Relaxed structures: Ag3Zn6Ga2BO12

Biaxial strain was applied to Ag3Zn6Ga2BO12 in the (010) plane. Positive strain is tensile. Indices refer to the conventional cell of the ordered crystal (I222). On the tetragonal axes of the simpler crystal in which Ga and B aren't told apart, (010) is of the type {001}. The atoms and the rest of the lattice relaxed, so that the only stress is the imposed one.

Ag3Zn6Ga2BO12 (I222), relaxed in PBEsol (VASP):
{"group": "I222", "cell": {"a": 4.786, "b": 8.299, "c": 14.244}, "sites": [["Ag", "2a", 0, 0, 0], ["Ag", "4i", 0, 0, 0.3333], ["B", "2d", 0, 0.5, 0], ["Ga", "4j", 0, 0.5, 0.3398], ["O", "8k", 0.1787, 0.3952, 0.9394], ["O", "8k", 0.2044, 0.3529, 0.5914], ["O", "8k", 0.2192, 0.3621, 0.2683], ["Zn", "4h", 0, 0.2172, 0.5], ["Zn", "8k", 0.004, 0.2657, 0.1616]]}

Ag3Zn6Ga2BO12 (I222), relaxed in SOGGA11 (VASP):
{"group": "I222", "cell": {"a": 4.919, "b": 8.181, "c": 14.663}, "sites": [["Ag", "2a", 0, 0, 0], ["Ag", "4i", 0, 0, 0.3323], ["B", "2d", 0, 0.5, 0], ["Ga", "4j", 0, 0.5, 0.3386], ["O", "8k", 0.1747, 0.3954, 0.9411], ["O", "8k", 0.199, 0.3515, 0.5928], ["O", "8k", 0.2154, 0.3591, 0.2696], ["Zn", "4h", 0, 0.2149, 0.5], ["Zn", "8k", 0.0062, 0.2671, 0.1609]]}

Ag3Zn6Ga2BO12 (I222), +0.75% biaxial strain in the (010) plane, relaxed in r2SCAN (VASP):
{"group": "I222", "cell": {"a": 4.858, "b": 8.128, "c": 14.458}, "sites": [["Ag", "2a", 0, 0, 0], ["Ag", "4i", 0, 0, 0.3328], ["B", "2d", 0, 0.5, 0], ["Ga", "4j", 0, 0.5, 0.3394], ["O", "8k", 0.1775, 0.394, 0.94], ["O", "8k", 0.2025, 0.3513, 0.5923], ["O", "8k", 0.2165, 0.36, 0.2687], ["Zn", "4h", 0, 0.2169, 0.5], ["Zn", "8k", 0.0041, 0.2657, 0.1616]]}

Ag3Zn6Ga2BO12 (I222), +0.75% biaxial strain in the (010) plane, relaxed in PBEsol (VASP):
{"group": "I222", "cell": {"a": 4.822, "b": 8.191, "c": 14.35}, "sites": [["Ag", "2a", 0, 0, 0], ["Ag", "4i", 0, 0, 0.3337], ["B", "2d", 0, 0.5, 0], ["Ga", "4j", 0, 0.5, 0.3393], ["O", "8k", 0.1782, 0.3945, 0.9396], ["O", "8k", 0.2041, 0.3527, 0.5916], ["O", "8k", 0.2192, 0.3617, 0.268], ["Zn", "4h", 0, 0.2173, 0.5], ["Zn", "8k", 0.0041, 0.2655, 0.1616]]}

Ag3Zn6Ga2BO12 (I222), +0.75% biaxial strain in the (010) plane, relaxed in SOGGA11 (VASP):
{"group": "I222", "cell": {"a": 4.957, "b": 8.072, "c": 14.772}, "sites": [["Ag", "2a", 0, 0, 0], ["Ag", "4i", 0, 0, 0.3327], ["B", "2d", 0, 0.5, 0], ["Ga", "4j", 0, 0.5, 0.3382], ["O", "8k", 0.1741, 0.3945, 0.9413], ["O", "8k", 0.1987, 0.3512, 0.5931], ["O", "8k", 0.2153, 0.3585, 0.2694], ["Zn", "4h", 0, 0.2149, 0.5], ["Zn", "8k", 0.0065, 0.2669, 0.1609]]}

Ag3Zn6Ga2BO12 (I222), +1.5% biaxial strain in the (010) plane, relaxed in r2SCAN (VASP):
{"group": "I222", "cell": {"a": 4.894, "b": 8.021, "c": 14.566}, "sites": [["Ag", "2a", 0, 0, 0], ["Ag", "4i", 0, 0, 0.3332], ["B", "2d", 0, 0.5, 0], ["Ga", "4j", 0, 0.5, 0.3388], ["O", "8k", 0.1771, 0.3931, 0.9402], ["O", "8k", 0.2022, 0.351, 0.5925], ["O", "8k", 0.2165, 0.3593, 0.2685], ["Zn", "4h", 0, 0.2171, 0.5], ["Zn", "8k", 0.0043, 0.2656, 0.1615]]}

Ag3Zn6Ga2BO12 (I222), +1.5% biaxial strain in the (010) plane, relaxed in PBEsol (VASP):
{"group": "I222", "cell": {"a": 4.858, "b": 8.083, "c": 14.457}, "sites": [["Ag", "2a", 0, 0, 0], ["Ag", "4i", 0, 0, 0.3341], ["B", "2d", 0, 0.5, 0], ["Ga", "4j", 0, 0.5, 0.3388], ["O", "8k", 0.1778, 0.3937, 0.9399], ["O", "8k", 0.2039, 0.3525, 0.5918], ["O", "8k", 0.2192, 0.3611, 0.2678], ["Zn", "4h", 0, 0.2175, 0.5], ["Zn", "8k", 0.0043, 0.2653, 0.1615]]}

Ag3Zn6Ga2BO12 (I222), +1.5% biaxial strain in the (010) plane, relaxed in SOGGA11 (VASP):
{"group": "I222", "cell": {"a": 4.994, "b": 7.964, "c": 14.882}, "sites": [["Ag", "2a", 0, 0, 0], ["Ag", "4i", 0, 0, 0.3331], ["B", "2d", 0, 0.5, 0], ["Ga", "4j", 0, 0.5, 0.3377], ["O", "8k", 0.1736, 0.3936, 0.9416], ["O", "8k", 0.1985, 0.3508, 0.5934], ["O", "8k", 0.2151, 0.3579, 0.2691], ["Zn", "4h", 0, 0.2152, 0.5], ["Zn", "8k", 0.0065, 0.2667, 0.161]]}

Ag3Zn6Ga2BO12 (I222), +2.25% biaxial strain in the (010) plane, relaxed in r2SCAN (VASP):
{"group": "I222", "cell": {"a": 4.93, "b": 7.914, "c": 14.673}, "sites": [["Ag", "2a", 0, 0, 0], ["Ag", "4i", 0, 0, 0.3336], ["B", "2d", 0, 0.5, 0], ["Ga", "4j", 0, 0.5, 0.3382], ["O", "8k", 0.1767, 0.3922, 0.9404], ["O", "8k", 0.2019, 0.3508, 0.5928], ["O", "8k", 0.2165, 0.3586, 0.2682], ["Zn", "4h", 0, 0.2177, 0.5], ["Zn", "8k", 0.0045, 0.2654, 0.1615]]}

Ag3Zn6Ga2BO12 (I222), +2.25% biaxial strain in the (010) plane, relaxed in PBEsol (VASP):
{"group": "I222", "cell": {"a": 4.894, "b": 7.978, "c": 14.564}, "sites": [["Ag", "2a", 0, 0, 0], ["Ag", "4i", 0, 0, 0.3344], ["B", "2d", 0, 0.5, 0], ["Ga", "4j", 0, 0.5, 0.3383], ["O", "8k", 0.1774, 0.3929, 0.9401], ["O", "8k", 0.2036, 0.3523, 0.5921], ["O", "8k", 0.2191, 0.3606, 0.2675], ["Zn", "4h", 0, 0.2177, 0.5], ["Zn", "8k", 0.0043, 0.2651, 0.1615]]}

Ag3Zn6Ga2BO12 (I222), +2.25% biaxial strain in the (010) plane, relaxed in SOGGA11 (VASP):
{"group": "I222", "cell": {"a": 5.031, "b": 7.855, "c": 14.992}, "sites": [["Ag", "2a", 0, 0, 0], ["Ag", "4i", 0, 0, 0.3335], ["B", "2d", 0, 0.5, 0], ["Ga", "4j", 0, 0.5, 0.3372], ["O", "8k", 0.173, 0.3925, 0.9419], ["O", "8k", 0.1983, 0.3505, 0.5937], ["O", "8k", 0.2149, 0.3572, 0.2689], ["Zn", "4h", 0, 0.2159, 0.5], ["Zn", "8k", 0.0063, 0.2666, 0.161]]}

Ag3Zn6Ga2BO12 (I222), +2.25% biaxial strain in the (010) plane, other dimensions held, relaxed in r2SCAN (VASP):
{"group": "I222", "cell": {"a": 4.93, "b": 8.236, "c": 14.673}, "sites": [["Ag", "2a", 0, 0, 0], ["Ag", "4i", 0, 0, 0.3333], ["B", "2d", 0, 0.5, 0], ["Ga", "4j", 0, 0.5, 0.3388], ["O", "8k", 0.1763, 0.3939, 0.9405], ["O", "8k", 0.2012, 0.352, 0.5929], ["O", "8k", 0.2158, 0.3605, 0.2688], ["Zn", "4h", 0, 0.2183, 0.5], ["Zn", "8k", 0.0052, 0.265, 0.1615]]}

Ag3Zn6Ga2BO12 (I222), +2.25% biaxial strain in the (010) plane, other dimensions held, relaxed in PBEsol (VASP):
{"group": "I222", "cell": {"a": 4.894, "b": 8.299, "c": 14.564}, "sites": [["Ag", "2a", 0, 0, 0], ["Ag", "4i", 0, 0, 0.3343], ["B", "2d", 0, 0.5, 0], ["Ga", "4j", 0, 0.5, 0.3387], ["O", "8k", 0.1771, 0.3945, 0.9401], ["O", "8k", 0.2029, 0.3534, 0.5922], ["O", "8k", 0.2185, 0.3622, 0.268], ["Zn", "4h", 0, 0.2187, 0.5], ["Zn", "8k", 0.0052, 0.2648, 0.1615]]}

Ag3Zn6Ga2BO12 (I222), +2.25% biaxial strain in the (010) plane, other dimensions held, relaxed in SOGGA11 (VASP):
{"group": "I222", "cell": {"a": 5.031, "b": 8.182, "c": 14.992}, "sites": [["Ag", "2a", 0, 0, 0], ["Ag", "4i", 0, 0, 0.333], ["B", "2d", 0, 0.5, 0], ["Ga", "4j", 0, 0.5, 0.3378], ["O", "8k", 0.1726, 0.3947, 0.9419], ["O", "8k", 0.197, 0.3516, 0.5937], ["O", "8k", 0.2143, 0.3593, 0.2697], ["Zn", "4h", 0, 0.2154, 0.5], ["Zn", "8k", 0.008, 0.2664, 0.1609]]}
